Relaxed structures: LaCu2Al3

In LaCu2Al3, every La atom was replaced by Y or Tb. Each began in the structure of LaCu2Al3, and the atoms and the lattice relaxed within its symmetry.

LaCu2Al3 (P6/mmm), relaxed in PBEsol (our DFT code):
{"group": "P6/mmm", "cell": {"a": 5.42, "c": 4.078}, "sites": [["Al", "3g", 0, 0.5, 0.5], ["Cu", "2c", "1/3", "2/3", 0], ["La", "1a", 0, 0, 0]]}

LaCu2Al3 (P6/mmm), relaxed in HISS (our DFT code):
{"group": "P6/mmm", "cell": {"a": 5.459, "c": 4.127}, "sites": [["Al", "3g", 0, 0.5, 0.5], ["Cu", "2c", "1/3", "2/3", 0], ["La", "1a", 0, 0, 0]]}

LaCu2Al3 (P6/mmm), relaxed in AM05 (SIESTA):
{"group": "P6/mmm", "cell": {"a": 5.403, "c": 4.112}, "sites": [["Al", "3g", 0, 0.5, 0.5], ["Cu", "2c", "1/3", "2/3", 0], ["La", "1a", 0, 0, 0]]}

YCu2Al3 (P6/mmm), relaxed in HISS (our DFT code):
{"group": "P6/mmm", "cell": {"a": 5.322, "c": 4.05}, "sites": [["Al", "3g", 0, 0.5, 0.5], ["Cu", "2c", "1/3", "2/3", 0], ["Y", "1a", 0, 0, 0]]}

YCu2Al3 (P6/mmm), relaxed in AM05 (SIESTA):
{"group": "P6/mmm", "cell": {"a": 5.274, "c": 4.051}, "sites": [["Al", "3g", 0, 0.5, 0.5], ["Cu", "2c", "1/3", "2/3", 0], ["Y", "1a", 0, 0, 0]]}

TbCu2Al3 (P6/mmm), spin-polarized, relaxed in PBEsol (our DFT code):
{"group": "P6/mmm", "cell": {"a": 5.29, "c": 4.026}, "sites": [["Al", "3g", 0, 0.5, 0.5], ["Cu", "2c", "1/3", "2/3", 0], ["Tb", "1a", 0, 0, 0]]}

TbCu2Al3 (P6/mmm), spin-polarized, relaxed in HISS (our DFT code):
{"group": "P6/mmm", "cell": {"a": 5.327, "c": 4.056}, "sites": [["Al", "3g", 0, 0.5, 0.5], ["Cu", "2c", "1/3", "2/3", 0], ["Tb", "1a", 0, 0, 0]]}

TbCu2Al3 (P6/mmm), spin-polarized, relaxed in HSE06 (our DFT code):
{"group": "P6/mmm", "cell": {"a": 5.339, "c": 4.061}, "sites": [["Al", "3g", 0, 0.5, 0.5], ["Cu", "2c", "1/3", "2/3", 0], ["Tb", "1a", 0, 0, 0]]}
